Lu3ScC2Cl4 (Pm)

Lu3ScC2Cl4 was modelled from Lu2CCl2 (R-3m) by replacing 25% of the Lu by Sc in an ordered pattern.

Method
Structure relaxed by r2SCAN+D3(BJ) in our DFT code. Relaxed separately: the hybrid HSE06+D3(BJ) (our DFT code) and rVV10 (our DFT code).

Computing times, on virtual CPUs of a shared AMD EPYC server
Method | k-points | One run
r2SCAN+D3(BJ) (our DFT code) | 7×4×3 | 87 s on 1 CPU
rVV10 (our DFT code) | 7×4×3 | 61 s on 1 CPU
LAK (VASP) | 7×4×3 | not given
MS-PBEl (VASP) | 7×4×3 | not given
HSE06+D3(BJ) (our DFT code) | 5×3×2 | 1.8 min on 1 CPU
One run is the wall time to compute the 10-atom cell from scratch, at fixed geometry with those k-points, plus any analysis of its bands, orbitals and charges, which differs between methods. Semilocal runs correct the energies, forces and stresses of HSE06+D3(BJ) (our DFT code) for a coarse k-mesh, and a single run's time leaves them out.

The formation energy's elemental references include diamond-cubic C. HSE06+D3(BJ) (our DFT code): In tests on layered crystals, this functional made a layer's own lattice about 1% too small, and put the layers about 3% too close. The HSE06+D3(BJ) k-mesh is coarse, which can put its gap about 0.05 eV off.

Structure
The crystal is monoclinic (Pm). Its primitive cell in extended XYZ format, in Å:
10
Lattice="3.5425 0 0 0 -6.1319 -0.0004 0 2.0435 -8.9902" pbc="T T T"
C 0 2.022 -8.968
C 1.771 -0.997 -8.964
Cl 0 -4.094 -2.991
Cl 1.771 -1.015 -3.007
Cl 0 0.062 -6.059
Cl 1.771 -3.127 -6.006
Sc 1.771 1.009 -7.757
Lu 0 -2.038 -7.66
Lu 1.771 -5.114 -1.259
Lu 0 -2.041 -1.273

Stability
At 0 K, r2SCAN+D3(BJ) finds no imaginary vibration at the zone centre. Its r2SCAN+D3(BJ) energy of mixing from Lu2CCl2 and Sc2CCl2 in the R-3m structure is +6 meV/atom.

Properties
Property | r2SCAN+D3(BJ) | HSE06+D3(BJ) | rVV10
Band gap (eV) | 1.11 | 1.61 | 0.85
Formation energy (eV/atom) | −1.893 | −1.812 | −1.693
Volume per atom (Å³) | 19.53 | 19.09 | 19.91
Bulk modulus (GPa) | n/a | 52 | 47
Harmonic-mean electron mass (m_e) | n/a | 0.529 | n/a
Harmonic-mean hole mass (m_e) | n/a | 0.89 | n/a

In r2SCAN+D3(BJ) the gap is indirect; the valence edge is mainly C p and Lu d; the conduction edge is mainly Lu d and Sc d.